Relaxed structures: Tl3TeCl

In Tl3TeCl, every Cl atom was replaced by F, Br or I. Each began in the structure of Tl3TeCl, and the atoms and the lattice relaxed within its symmetry.

Tl3TeCl (C2/m), relaxed in LDA (CP2K):
{"group": "C2/m", "cell": {"a": 11.818, "b": 4.353, "c": 12.7, "beta": 100.83}, "sites": [["Cl", "4i", 0.1249, 0.5, 0.4218], ["Te", "4i", 0.2471, 0.5, 0.1584], ["Tl", "4i", 0.0795, 0, 0.2345], ["Tl", "4i", 0.1033, 0.5, 0.9242], ["Tl", "4i", 0.1238, 0, 0.589]]}

Tl3TeBr (C2/m), relaxed in r2SCAN+rVV10 (our DFT code):
{"group": "C2/m", "cell": {"a": 12.137, "b": 4.499, "c": 13.41, "beta": 104.7}, "sites": [["Br", "4i", 0.0994, 0.5, 0.3994], ["Te", "4i", 0.2325, 0, 0.8422], ["Tl", "4i", 0.0911, 0, 0.2136], ["Tl", "4i", 0.1027, 0.5, 0.9303], ["Tl", "4i", 0.1262, 0, 0.593]]}

Tl3TeBr (C2/m), relaxed in rVV10 (our DFT code):
{"group": "C2/m", "cell": {"a": 12.14, "b": 4.599, "c": 13.691, "beta": 104.85}, "sites": [["Br", "4i", 0.0964, 0.5, 0.4007], ["Te", "4i", 0.2318, 0, 0.84], ["Tl", "4i", 0.0913, 0, 0.2193], ["Tl", "4i", 0.1024, 0.5, 0.9305], ["Tl", "4i", 0.1289, 0, 0.5919]]}

Tl3TeI (C2/m), relaxed in rVV10 (our DFT code):
{"group": "C2/m", "cell": {"a": 12.569, "b": 4.685, "c": 13.764, "beta": 106.18}, "sites": [["I", "4i", 0.0882, 0.5, 0.3839], ["Te", "4i", 0.2232, 0, 0.8436], ["Tl", "4i", 0.0994, 0, 0.1937], ["Tl", "4i", 0.101, 0.5, 0.93], ["Tl", "4i", 0.1252, 0, 0.5982]]}

Tl3TeI (C2/m), relaxed in LDA (CP2K):
{"group": "C2/m", "cell": {"a": 12.173, "b": 4.544, "c": 13.203, "beta": 106.57}, "sites": [["I", "4i", 0.0851, 0.5, 0.3789], ["Te", "4i", 0.2234, 0, 0.8451], ["Tl", "4i", 0.0975, 0, 0.1878], ["Tl", "4i", 0.0977, 0.5, 0.9276], ["Tl", "4i", 0.1226, 0, 0.5973]]}

Tl3TeBr (C2/m), held on the lattice of Tl3TeCl, relaxed in rVV10 (our DFT code):
{"group": "C2/m", "cell": {"a": 11.979, "b": 4.532, "c": 13.475, "beta": 102.24}, "sites": [["Br", "4i", 0.1036, 0.5, 0.4063], ["Te", "4i", 0.239, 0, 0.841], ["Tl", "4i", 0.0849, 0, 0.2206], ["Tl", "4i", 0.103, 0.5, 0.9311], ["Tl", "4i", 0.1255, 0, 0.5943]]}
